Relaxed structures: RuO2

The amount of P in RuO2 was varied, by putting it in place of one Ru atom in cells of 48, 24 and 12 atoms. In each cell the atoms and the lattice relaxed.

RuO2 (P42/mnm), relaxed in optB88-vdW (Quantum ESPRESSO):
{"group": "P4_2/mnm", "cell": {"a": 4.515, "c": 3.128}, "sites": [["O", "4f", 0.1944, 0.8056, 0.5], ["Ru", "2a", 0, 0, 0]]}

P substituting for Ru in RuO2 (P42/mnm), 6.25% P, relaxed in r2SCAN (our DFT code):
{"group": "Fmmm", "cell": {"a": 12.291, "b": 12.62, "c": 12.637}, "sites": [["O", "8h", 0, 0.1368, 0], ["O", "8h", 0, 0.1541, 0.5], ["O", "16k", 0.25, 0.0962, 0.25], ["O", "16m", 0, 0.0987, 0.2553], ["O", "16n", 0.1076, 0, 0.0917], ["O", "16n", 0.1281, 0, 0.4043], ["O", "16o", 0.2489, 0.1531, 0.5], ["O", "32p", 0.1248, 0.2482, 0.1521], ["P", "4a", 0, 0, 0], ["Ru", "4b", 0, 0, 0.5], ["Ru", "8c", 0, 0.25, 0.25], ["Ru", "8f", 0.25, 0.25, 0.25], ["Ru", "8g", 0.2429, 0, 0], ["Ru", "16n", 0.1234, 0, 0.253], ["Ru", "16o", 0.1247, 0.2469, 0]]}

P substituting for Ru in RuO2 (P42/mnm), 6.25% P, relaxed in PBEsol (our DFT code):
{"group": "Fmmm", "cell": {"a": 12.228, "b": 12.589, "c": 12.602}, "sites": [["O", "8h", 0, 0.1378, 0], ["O", "8h", 0, 0.1539, 0.5], ["O", "16k", 0.25, 0.0956, 0.25], ["O", "16m", 0, 0.0988, 0.2552], ["O", "16n", 0.1084, 0, 0.0919], ["O", "16n", 0.1279, 0, 0.4047], ["O", "16o", 0.2487, 0.1537, 0.5], ["O", "32p", 0.1248, 0.2482, 0.1524], ["P", "4a", 0, 0, 0], ["Ru", "4b", 0, 0, 0.5], ["Ru", "8c", 0, 0.25, 0.25], ["Ru", "8f", 0.25, 0.25, 0.25], ["Ru", "8g", 0.243, 0, 0], ["Ru", "16n", 0.1231, 0, 0.253], ["Ru", "16o", 0.1242, 0.247, 0]]}

P substituting for Ru in RuO2 (P42/mnm), 6.25% P, relaxed in SOGGA (VASP):
{"group": "Fmmm", "cell": {"a": 12.215, "b": 12.559, "c": 12.57}, "sites": [["O", "8h", 0, 0.1377, 0], ["O", "8h", 0, 0.1538, 0.5], ["O", "16k", 0.25, 0.0955, 0.25], ["O", "16m", 0, 0.0988, 0.2554], ["O", "16n", 0.1084, 0, 0.092], ["O", "16n", 0.128, 0, 0.4048], ["O", "16o", 0.2486, 0.1538, 0.5], ["O", "32p", 0.1248, 0.2482, 0.1524], ["P", "4a", 0, 0, 0], ["Ru", "4b", 0, 0, 0.5], ["Ru", "8c", 0, 0.25, 0.25], ["Ru", "8f", 0.25, 0.25, 0.25], ["Ru", "8g", 0.243, 0, 0], ["Ru", "16n", 0.1231, 0, 0.2529], ["Ru", "16o", 0.124, 0.2469, 0]]}

P substituting for Ru in RuO2 (P42/mnm), 6.25% P, relaxed in HSE06 (our DFT code):
{"group": "Fmmm", "cell": {"a": 12.258, "b": 12.532, "c": 12.534}, "sites": [["O", "8i", 0, 0, 0.1366], ["O", "8i", 0, 0, 0.3463], ["O", "16j", 0.25, 0.25, 0.098], ["O", "16m", 0, 0.2453, 0.4012], ["O", "16n", 0.25, 0, 0.3481], ["O", "16o", 0.1089, 0.0926, 0], ["O", "16o", 0.1279, 0.0971, 0.5], ["O", "32p", 0.125, 0.1515, 0.2488], ["P", "4a", 0, 0, 0], ["Ru", "4b", 0, 0, 0.5], ["Ru", "8c", 0, 0.25, 0.25], ["Ru", "8f", 0.25, 0.25, 0.25], ["Ru", "8g", 0.2442, 0, 0], ["Ru", "16n", 0.1254, 0, 0.2474], ["Ru", "16o", 0.1238, 0.247, 0.5]]}

P substituting for Ru in RuO2 (P42/mnm), 12.5% P, relaxed in r2SCAN (our DFT code):
{"group": "Immm", "cell": {"a": 6.295, "b": 6.302, "c": 12.137}, "sites": [["O", "4e", 0.2253, 0.5, 0.5], ["O", "4f", 0.2011, 0.5, 0], ["O", "8l", 0, 0.1824, 0.1086], ["O", "8l", 0, 0.1946, 0.373], ["O", "8m", 0.193, 0.5, 0.2497], ["P", "2a", 0, 0, 0], ["Ru", "2c", 0, 0, 0.5], ["Ru", "4i", 0, 0, 0.2437], ["Ru", "4j", 0, 0.5, 0.1201], ["Ru", "4j", 0, 0.5, 0.3746]]}

P substituting for Ru in RuO2 (P42/mnm), 12.5% P, relaxed in PBEsol (our DFT code):
{"group": "Immm", "cell": {"a": 6.284, "b": 6.289, "c": 12.066}, "sites": [["O", "4g", 0, 0.2762, 0], ["O", "4h", 0, 0.2985, 0.5], ["O", "8l", 0, 0.3081, 0.2501], ["O", "8m", 0.1828, 0, 0.1095], ["O", "8m", 0.1943, 0, 0.3728], ["P", "2a", 0, 0, 0], ["Ru", "2c", 0, 0, 0.5], ["Ru", "4i", 0, 0, 0.2442], ["Ru", "4j", 0, 0.5, 0.1245], ["Ru", "4j", 0, 0.5, 0.3801]]}

P substituting for Ru in RuO2 (P42/mnm), 12.5% P, relaxed in SOGGA (VASP):
{"group": "Immm", "cell": {"a": 6.269, "b": 6.277, "c": 12.046}, "sites": [["O", "4g", 0, 0.2761, 0], ["O", "4h", 0, 0.2981, 0.5], ["O", "8l", 0, 0.3082, 0.2501], ["O", "8m", 0.1829, 0, 0.1094], ["O", "8m", 0.1944, 0, 0.3727], ["P", "2a", 0, 0, 0], ["Ru", "2c", 0, 0, 0.5], ["Ru", "4i", 0, 0, 0.2443], ["Ru", "4j", 0, 0.5, 0.1243], ["Ru", "4j", 0, 0.5, 0.3802]]}

P substituting for Ru in RuO2 (P42/mnm), 12.5% P, relaxed in HSE06 (our DFT code):
{"group": "Immm", "cell": {"a": 6.244, "b": 6.253, "c": 12.114}, "sites": [["O", "4e", 0.2266, 0.5, 0.5], ["O", "4f", 0.1987, 0.5, 0], ["O", "8l", 0, 0.1839, 0.1102], ["O", "8l", 0, 0.1952, 0.3732], ["O", "8m", 0.1967, 0.5, 0.2501], ["P", "2a", 0, 0, 0], ["Ru", "2c", 0, 0, 0.5], ["Ru", "4i", 0, 0, 0.2438], ["Ru", "4j", 0, 0.5, 0.1216], ["Ru", "4j", 0, 0.5, 0.3736]]}

P substituting for Ru in RuO2 (P42/mnm), 25% P, relaxed in r2SCAN (our DFT code) (doubtful):
12
Lattice="0.1493 4.6072 -2.8578 -0.1493 -4.6072 -2.8578 -4.6072 -0.1493 -2.8578" pbc="T T T"
O -3.804 -0.942 -7.381
Ru -4.593 -0.157 -5.71
O -3.263 1.173 -5.71
O -0.771 0.781 -4.523
Ru -2.218 2.219 -4.445
Ru -2.367 -2.389 -4.117
O -3.804 -0.942 -4.039
O -1.318 -1.34 -2.852
P -4.339 0.097 -2.852
O -3.216 1.22 -2.852
O -1.484 2.952 -2.852
O -0.771 0.781 -1.182

P substituting for Ru in RuO2 (P42/mnm), 25% P, relaxed in PBEsol (our DFT code):
12
Lattice="0.145 4.5855 -2.8528 -0.145 -4.5855 -2.8528 -4.5855 -0.145 -2.8528" pbc="T T T"
O -3.782 -0.942 -7.355
Ru -4.572 -0.153 -5.7
O -3.25 1.169 -5.7
O -0.775 0.781 -4.502
Ru -2.208 2.211 -4.435
Ru -2.353 -2.374 -4.112
O -3.782 -0.942 -4.045
O -1.314 -1.335 -2.847
P -4.326 0.092 -2.847
O -3.194 1.225 -2.847
O -1.47 2.949 -2.847
O -0.775 0.781 -1.192

P substituting for Ru in RuO2 (P42/mnm), 25% P, relaxed in SOGGA (VASP):
12
Lattice="0.1438 4.5747 -2.8485 -0.1438 -4.5747 -2.8485 -4.5747 -0.1438 -2.8485" pbc="T T T"
O -3.773 -0.941 -7.342
Ru -4.561 -0.152 -5.691
O -3.244 1.165 -5.691
O -0.775 0.78 -4.494
Ru -2.203 2.207 -4.427
Ru -2.347 -2.368 -4.107
O -3.773 -0.941 -4.041
O -1.31 -1.332 -2.843
P -4.319 0.09 -2.843
O -3.185 1.224 -2.843
O -1.462 2.947 -2.843
O -0.775 0.78 -1.192

P substituting for Ru in RuO2 (P42/mnm), 25% P, relaxed in optB88-vdW (Quantum ESPRESSO):
12
Lattice="0.1458 4.6336 -2.8867 -0.1458 -4.6336 -2.8867 -4.6336 -0.1458 -2.8867" pbc="T T T"
O -3.824 -0.949 -7.446
Ru -4.62 -0.154 -5.768
O -3.282 1.184 -5.768
O -0.781 0.787 -4.559
Ru -2.231 2.235 -4.484
Ru -2.377 -2.399 -4.164
O -3.824 -0.949 -4.09
O -1.328 -1.35 -2.881
P -4.37 0.096 -2.881
O -3.233 1.233 -2.881
O -1.484 2.982 -2.881
O -0.781 0.787 -1.203

P substituting for Ru in RuO2 (P42/mnm), 25% P, relaxed in SCAN (VASP):
12
Lattice="0.1474 4.6004 -2.8566 -0.1474 -4.6004 -2.8566 -4.6004 -0.1474 -2.8566" pbc="T T T"
O -3.799 -0.938 -7.379
Ru -4.586 -0.155 -5.708
O -3.259 1.172 -5.708
O -0.769 0.779 -4.523
Ru -2.215 2.216 -4.442
Ru -2.362 -2.384 -4.116
O -3.799 -0.938 -4.036
O -1.314 -1.336 -2.851
P -4.333 0.098 -2.851
O -3.212 1.219 -2.851
O -1.483 2.948 -2.851
O -0.769 0.779 -1.179

P substituting for Ru in RuO2 (P42/mnm), 25% P, relaxed in HSE06 (our DFT code):
12
Lattice="0.1496 4.5982 -2.831 -0.1496 -4.5982 -2.831 -4.5982 -0.1496 -2.831" pbc="T T T"
O -3.795 -0.937 -7.312
Ru -4.587 -0.16 -5.656
O -3.257 1.17 -5.656
O -0.766 0.781 -4.48
Ru -2.218 2.209 -4.41
Ru -2.368 -2.389 -4.072
O -3.795 -0.937 -4.001
O -1.309 -1.331 -2.825
P -4.327 0.1 -2.825
O -3.205 1.222 -2.825
O -1.492 2.935 -2.825
O -0.766 0.781 -1.17
